Relaxed structures: NaLiGeTeO6

Biaxial strain was applied to NaLiGeTeO6 in the (0001) plane. Positive strain is tensile. Indices refer to the conventional cell of the ordered crystal (R3). The atoms and the rest of the lattice relaxed, so that the only stress is the imposed one.

NaLiGeTeO6 (R3), -2% biaxial strain in the (0001) plane, relaxed in HSE06 (VASP):
{"group": "R3", "cell": {"a": 4.957, "c": 16.152}, "sites": [["Ge", "3a", 0, 0, 0.5278], ["Li", "3a", 0, 0, 0.968], ["Na", "3a", 0, 0, 0.7193], ["O", "9b", 0.0012, 0.6249, 0.8003], ["O", "9b", 0.038, 0.3412, 0.2662], ["Te", "3a", 0, 0, 0.2013]]}

NaLiGeTeO6 (R3), -2% biaxial strain in the (0001) plane, relaxed in PBEsol (VASP):
{"group": "R3", "cell": {"a": 4.988, "c": 15.9}, "sites": [["Ge", "3a", 0, 0, 0.5267], ["Li", "3a", 0, 0, 0.9753], ["Na", "3a", 0, 0, 0.7192], ["O", "9b", 0.0008, 0.6222, 0.7969], ["O", "9b", 0.0372, 0.3441, 0.2676], ["Te", "3a", 0, 0, 0.2013]]}

NaLiGeTeO6 (R3), -2% biaxial strain in the (0001) plane, relaxed in r2SCAN (VASP):
{"group": "R3", "cell": {"a": 4.966, "c": 15.566}, "sites": [["Ge", "3a", 0, 0, 0.5256], ["Li", "3a", 0, 0, 0.9824], ["Na", "3a", 0, 0, 0.7183], ["O", "9b", 0.0029, 0.6221, 0.7953], ["O", "9b", 0.0351, 0.3431, 0.2675], ["Te", "3a", 0, 0, 0.2013]]}

NaLiGeTeO6 (R3), -1% biaxial strain in the (0001) plane, relaxed in HSE06 (VASP):
{"group": "R3", "cell": {"a": 5.007, "c": 16.083}, "sites": [["Ge", "3a", 0, 0, 0.4722], ["Li", "3a", 0, 0, 0.0339], ["Na", "3a", 0, 0, 0.2796], ["O", "9b", 0.0074, 0.3724, 0.067], ["O", "9b", 0.0454, 0.7106, 0.5329], ["Te", "3a", 0, 0, 0.7986]]}

NaLiGeTeO6 (R3), -1% biaxial strain in the (0001) plane, relaxed in PBEsol (VASP):
{"group": "R3", "cell": {"a": 5.039, "c": 15.805}, "sites": [["Ge", "3a", 0, 0, 0.5266], ["Li", "3a", 0, 0, 0.974], ["Na", "3a", 0, 0, 0.7204], ["O", "9b", 0.0012, 0.6197, 0.7968], ["O", "9b", 0.0383, 0.3438, 0.2677], ["Te", "3a", 0, 0, 0.2014]]}

NaLiGeTeO6 (R3), -1% biaxial strain in the (0001) plane, relaxed in r2SCAN (VASP):
{"group": "R3", "cell": {"a": 5.016, "c": 15.505}, "sites": [["Ge", "3a", 0, 0, 0.4743], ["Li", "3a", 0, 0, 0.0201], ["Na", "3a", 0, 0, 0.2805], ["O", "9b", 0.0094, 0.3701, 0.0657], ["O", "9b", 0.0496, 0.7132, 0.5378], ["Te", "3a", 0, 0, 0.7986]]}

NaLiGeTeO6 (R3), +1% biaxial strain in the (0001) plane, relaxed in HSE06 (VASP):
{"group": "R3", "cell": {"a": 5.108, "c": 15.927}, "sites": [["Ge", "3a", 0, 0, 0.5277], ["Li", "3a", 0, 0, 0.963], ["Na", "3a", 0, 0, 0.7224], ["O", "9b", 0.0021, 0.6187, 0.8005], ["O", "9b", 0.0405, 0.3399, 0.2665], ["Te", "3a", 0, 0, 0.2018]]}

NaLiGeTeO6 (R3), +1% biaxial strain in the (0001) plane, relaxed in PBEsol (VASP):
{"group": "R3", "cell": {"a": 5.141, "c": 15.615}, "sites": [["Ge", "3a", 0, 0, 0.5263], ["Li", "3a", 0, 0, 0.9718], ["Na", "3a", 0, 0, 0.7228], ["O", "9b", 0.0019, 0.6155, 0.7965], ["O", "9b", 0.0401, 0.3431, 0.268], ["Te", "3a", 0, 0, 0.2018]]}

NaLiGeTeO6 (R3), +1% biaxial strain in the (0001) plane, relaxed in r2SCAN (VASP):
{"group": "R3", "cell": {"a": 5.118, "c": 15.319}, "sites": [["Ge", "3a", 0, 0, 0.4748], ["Li", "3a", 0, 0, 0.022], ["Na", "3a", 0, 0, 0.278], ["O", "9b", 0.0087, 0.3721, 0.0654], ["O", "9b", 0.0546, 0.7174, 0.5382], ["Te", "3a", 0, 0, 0.7983]]}

NaLiGeTeO6 (R3), +2% biaxial strain in the (0001) plane, relaxed in HSE06 (VASP):
{"group": "R3", "cell": {"a": 5.159, "c": 15.857}, "sites": [["Ge", "3a", 0, 0, 0.4724], ["Li", "3a", 0, 0, 0.0382], ["Na", "3a", 0, 0, 0.2766], ["O", "9b", 0.0061, 0.3743, 0.0667], ["O", "9b", 0.0522, 0.7164, 0.5328], ["Te", "3a", 0, 0, 0.798]]}

NaLiGeTeO6 (R3), +2% biaxial strain in the (0001) plane, relaxed in PBEsol (VASP):
{"group": "R3", "cell": {"a": 5.191, "c": 15.523}, "sites": [["Ge", "3a", 0, 0, 0.5261], ["Li", "3a", 0, 0, 0.9709], ["Na", "3a", 0, 0, 0.7238], ["O", "9b", 0.0023, 0.6137, 0.7963], ["O", "9b", 0.0408, 0.3427, 0.2681], ["Te", "3a", 0, 0, 0.2019]]}

NaLiGeTeO6 (R3), +2% biaxial strain in the (0001) plane, relaxed in r2SCAN (VASP):
{"group": "R3", "cell": {"a": 5.168, "c": 15.212}, "sites": [["Ge", "3a", 0, 0, 0.5249], ["Li", "3a", 0, 0, 0.9781], ["Na", "3a", 0, 0, 0.7229], ["O", "9b", 0.0043, 0.6141, 0.7947], ["O", "9b", 0.0396, 0.3417, 0.2681], ["Te", "3a", 0, 0, 0.2018]]}

NaLiGeTeO6 (R3), +2% biaxial strain in the (0001) plane, other dimensions held, relaxed in HSE06 (VASP):
{"group": "R3", "cell": {"a": 5.159, "c": 16.001}, "sites": [["Ge", "3a", 0, 0, 0.4719], ["Li", "3a", 0, 0, 0.0409], ["Na", "3a", 0, 0, 0.2766], ["O", "9b", 0.0059, 0.3746, 0.067], ["O", "9b", 0.051, 0.7157, 0.5319], ["Te", "3a", 0, 0, 0.798]]}

NaLiGeTeO6 (R3), +2% biaxial strain in the (0001) plane, other dimensions held, relaxed in PBEsol (VASP):
{"group": "R3", "cell": {"a": 5.191, "c": 15.706}, "sites": [["Ge", "3a", 0, 0, 0.5268], ["Li", "3a", 0, 0, 0.9671], ["Na", "3a", 0, 0, 0.7237], ["O", "9b", 0.0017, 0.6148, 0.7977], ["O", "9b", 0.0413, 0.3424, 0.2678], ["Te", "3a", 0, 0, 0.2019]]}

NaLiGeTeO6 (R3), +2% biaxial strain in the (0001) plane, other dimensions held, relaxed in r2SCAN (VASP):
{"group": "R3", "cell": {"a": 5.168, "c": 15.399}, "sites": [["Ge", "3a", 0, 0, 0.5256], ["Li", "3a", 0, 0, 0.9754], ["Na", "3a", 0, 0, 0.7226], ["O", "9b", 0.0038, 0.6148, 0.7959], ["O", "9b", 0.04, 0.3414, 0.2676], ["Te", "3a", 0, 0, 0.2017]]}
